Relaxed structures: NbAu2

The amount of Pt in NbAu2 was varied, by putting it in place of one Au atom in cells of 48, 27 and 18 atoms. In each cell the atoms and the lattice relaxed.

Pt substituting for Au in NbAu2 (P6/mmm), 3.12% Pt, relaxed in r2SCAN:
{"group": "P-6m2", "cell": {"a": 9.306, "c": 10.989}, "sites": [["Au", "1b", 0, 0, 0.5], ["Au", "1e", "2/3", "1/3", 0], ["Au", "1f", "2/3", "1/3", 0.5], ["Au", "2g", 0, 0, 0.25], ["Au", "2i", "2/3", "1/3", 0.2498], ["Au", "3j", 0.1668, 0.3336, 0], ["Au", "3j", 0.5, 0.0001, 0], ["Au", "3k", 0.0002, 0.5001, 0.5], ["Au", "3k", 0.1668, 0.3336, 0.5], ["Au", "6n", 0.1668, 0.3336, 0.2503], ["Au", "6n", 0.5004, 0.0008, 0.2498], ["Nb", "2h", "1/3", "2/3", 0.1295], ["Nb", "2h", "1/3", "2/3", 0.3708], ["Nb", "6n", 0.3272, 0.1636, 0.1206], ["Nb", "6n", 0.3331, 0.1666, 0.3773], ["Pt", "1a", 0, 0, 0]]}

Pt substituting for Au in NbAu2 (P6/mmm), 3.12% Pt, relaxed in PBEsol:
{"group": "P-6m2", "cell": {"a": 9.233, "c": 10.91}, "sites": [["Au", "1b", 0, 0, 0.5], ["Au", "1e", "2/3", "1/3", 0], ["Au", "1f", "2/3", "1/3", 0.5], ["Au", "2g", 0, 0, 0.2499], ["Au", "2i", "2/3", "1/3", 0.2498], ["Au", "3j", 0.1666, 0.3332, 0], ["Au", "3j", 0.5001, 0.0002, 0], ["Au", "3k", 0.1667, 0.3335, 0.5], ["Au", "3k", 0.5001, 0.0001, 0.5], ["Au", "6n", 0.1669, 0.3339, 0.2503], ["Au", "6n", 0.5002, 0.0005, 0.2497], ["Nb", "2h", "1/3", "2/3", 0.1253], ["Nb", "2h", "1/3", "2/3", 0.375], ["Nb", "6n", 0.3277, 0.1639, 0.1232], ["Nb", "6n", 0.333, 0.1665, 0.3751], ["Pt", "1a", 0, 0, 0]]}

Pt substituting for Au in NbAu2 (P6/mmm), 3.12% Pt, relaxed in HSE06 (doubtful: the cells may differ in a second way, such as a distortion that only some of them made, so their differences needn't come from the stated change):
{"group": "P-6m2", "cell": {"a": 9.302, "c": 10.97}, "sites": [["Au", "1b", 0, 0, 0.5], ["Au", "1e", "2/3", "1/3", 0], ["Au", "1f", "2/3", "1/3", 0.5], ["Au", "2g", 0, 0, 0.25], ["Au", "2i", "2/3", "1/3", 0.2498], ["Au", "3j", 0.1669, 0.3337, 0], ["Au", "3j", 0.5001, 0.0002, 0], ["Au", "3k", 0.0003, 0.5001, 0.5], ["Au", "3k", 0.1669, 0.3337, 0.5], ["Au", "6n", 0.1666, 0.3333, 0.2503], ["Au", "6n", 0.5004, 0.0009, 0.2498], ["Nb", "2h", "1/3", "2/3", 0.1333], ["Nb", "2h", "1/3", "2/3", 0.3672], ["Nb", "6n", 0.3273, 0.1636, 0.1174], ["Nb", "6n", 0.3329, 0.1664, 0.3809], ["Pt", "1a", 0, 0, 0]]}

Pt substituting for Au in NbAu2 (P6/mmm), 5.56% Pt, relaxed in r2SCAN:
{"group": "P-62m", "cell": {"a": 8.055, "c": 8.229}, "sites": [["Au", "2d", "1/3", "2/3", 0.5], ["Au", "2e", 0, 0, 0.1666], ["Au", "3g", 0, 0.6661, 0.5], ["Au", "4h", "1/3", "2/3", 0.1668], ["Au", "6i", 0, 0.6657, 0.1664], ["Nb", "3f", 0, 0.332, 0], ["Nb", "6i", 0, 0.327, 0.336], ["Pt", "1b", 0, 0, 0.5]]}

Pt substituting for Au in NbAu2 (P6/mmm), 5.56% Pt, relaxed in PBEsol:
{"group": "P-62m", "cell": {"a": 7.988, "c": 8.184}, "sites": [["Au", "2c", "1/3", "2/3", 0], ["Au", "2e", 0, 0, 0.3333], ["Au", "3f", 0, 0.3337, 0], ["Au", "4h", "1/3", "2/3", 0.3332], ["Au", "6i", 0, 0.3342, 0.3336], ["Nb", "3g", 0, 0.668, 0.5], ["Nb", "6i", 0, 0.6725, 0.1644], ["Pt", "1a", 0, 0, 0]]}

Pt substituting for Au in NbAu2 (P6/mmm), 5.56% Pt, relaxed in HSE06:
{"group": "P-62m", "cell": {"a": 8.05, "c": 8.179}, "sites": [["Au", "2d", "1/3", "2/3", 0.5], ["Au", "2e", 0, 0, 0.1666], ["Au", "3g", 0, 0.6661, 0.5], ["Au", "4h", "1/3", "2/3", 0.1668], ["Au", "6i", 0, 0.6657, 0.1664], ["Nb", "3f", 0, 0.332, 0], ["Nb", "6i", 0, 0.3269, 0.3361], ["Pt", "1b", 0, 0, 0.5]]}

Pt substituting for Au in NbAu2 (P6/mmm), 8.33% Pt, relaxed in r2SCAN:
{"group": "R32", "cell": {"a": 8.042, "c": 16.482}, "sites": [["Au", "3a", 0, 0, 0], ["Au", "6c", 0, 0, 0.1669], ["Au", "6c", 0, 0, 0.3335], ["Au", "9d", 0, 0.3326, 0], ["Au", "9e", 0, 0.3338, 0.5], ["Nb", "18f", 0.0007, 0.6728, 0.4182], ["Pt", "3b", 0, 0, 0.5]]}

Pt substituting for Au in NbAu2 (P6/mmm), 8.33% Pt, relaxed in PBEsol:
{"group": "R32", "cell": {"a": 7.977, "c": 16.385}, "sites": [["Au", "3a", 0, 0, 0], ["Au", "6c", 0, 0, 0.1668], ["Au", "6c", 0, 0, 0.3334], ["Au", "9d", 0, 0.3327, 0], ["Au", "9e", 0, 0.3336, 0.5], ["Nb", "18f", 0.0006, 0.6723, 0.4178], ["Pt", "3b", 0, 0, 0.5]]}

Pt substituting for Au in NbAu2 (P6/mmm), 8.33% Pt, relaxed in HSE06:
{"group": "R32", "cell": {"a": 8.028, "c": 16.413}, "sites": [["Au", "3b", 0, 0, 0.5], ["Au", "6c", 0, 0, 0.1664], ["Au", "6c", 0, 0, 0.3331], ["Au", "9d", 0, 0.334, 0], ["Au", "9e", 0, 0.3327, 0.5], ["Nb", "18f", 0.0008, 0.6732, 0.9193], ["Pt", "3a", 0, 0, 0]]}
